Computed properties of Ag2C2N2SeS (Pm)

Ag2C2N2SeS was derived from CuCNS (R3m) by replacing 50% of the S by Se in an ordered pattern, then replacing Cu by Ag.

The geometry is from PBEsol (our DFT code, 420 eV cutoff) under symmetry constraints. Single-point runs followed with the hybrid HSE06 (our DFT code). Values from the machine-learned potential PET-MAD-S 1.6 follow a separate relaxation.

Computing times, on virtual CPUs of a shared AMD EPYC server
Method | k-points | One run
PBEsol (our DFT code) | 5×7×4 | 51 s on 1 CPU
r2SCAN (VASP) | 5×7×4 | not given
SCAN0 (VASP) | 3×4×2 | not given
HSE06 (our DFT code) | 3×4×3 | 2.5 min on 1 CPU
RPA@r2SCAN (VASP) | n/a | not given
PET-MAD-S 1.6 | n/a | under 1 s on 1 CPU
One run is the wall time to compute the 8-atom cell from scratch, at fixed geometry with those k-points, plus any analysis of its bands, orbitals and charges, which differs between methods. Semilocal runs correct the energies, forces and stresses of HSE06 (our DFT code) for a coarse k-mesh, and a single run's time leaves them out. The RPA's time for a cell covers about twenty starts of its program, on the primitive cell and several k-meshes, which count as one run.

The formation energy's elemental references include diamond-cubic C and the S8 molecule. The HSE06 k-mesh is coarse, which can put its gap about 0.05 eV off.

data_Ag2C2N2SeS
_symmetry_space_group_name_H-M 'Pm'
_symmetry_Int_Tables_number 6
_cell_length_a 6.302
_cell_length_b 4.281
_cell_length_c 7.421
_cell_angle_alpha 90
_cell_angle_beta 113.05
_cell_angle_gamma 90
loop_
_atom_site_label
_atom_site_fract_x
_atom_site_fract_y
_atom_site_fract_z
C1 0.5671 0 0.1948
C2 0.5586 0.5 0.6807
N1 0.3653 0 0.1319
N2 0.3573 0.5 0.6091
S1 0.8534 0 0.287
Se1 0.8714 0.5 0.7879
Ag1 0.994 0 0.013
Ag2 0.9866 0.5 0.4802

Band gap (eV): PBEsol gives 1.90, HSE06 gives 3.11
Formation energy (eV/atom): PBEsol gives 0.329, PET-MAD-S 1.6 gives 0.233
Volume per atom (Å³): PBEsol gives 23.03, PET-MAD-S 1.6 gives 24.34
Harmonic-mean electron mass (m_e): PBEsol gives 0.500, HSE06 gives 0.510

In PBEsol the gap is indirect; the valence edge is mainly Se p and Ag d. HLE16 in the program VASP disagrees on the harmonic-mean electron mass, giving 0.919 m_e. SCAN0 typically makes a semiconductor's gap 0.7 eV too wide. The hybrid SCAN0 in the program VASP disagrees on the band gap, giving 3.94 eV.

At 0 K, PET-MAD-S 1.6 finds a vibration that is very soft or unstable. In PBEsol it is unstable against its elements. The RPA's numerical error is about 5 meV per atom in a crystal with a clear gap and 15 in one without, or at times three times that, so it doesn't resolve smaller differences. In RPA@r2SCAN (VASP), at the PBEsol geometry and so with some strain energy, this crystal's formation energy from the elements is 0.308 eV/atom.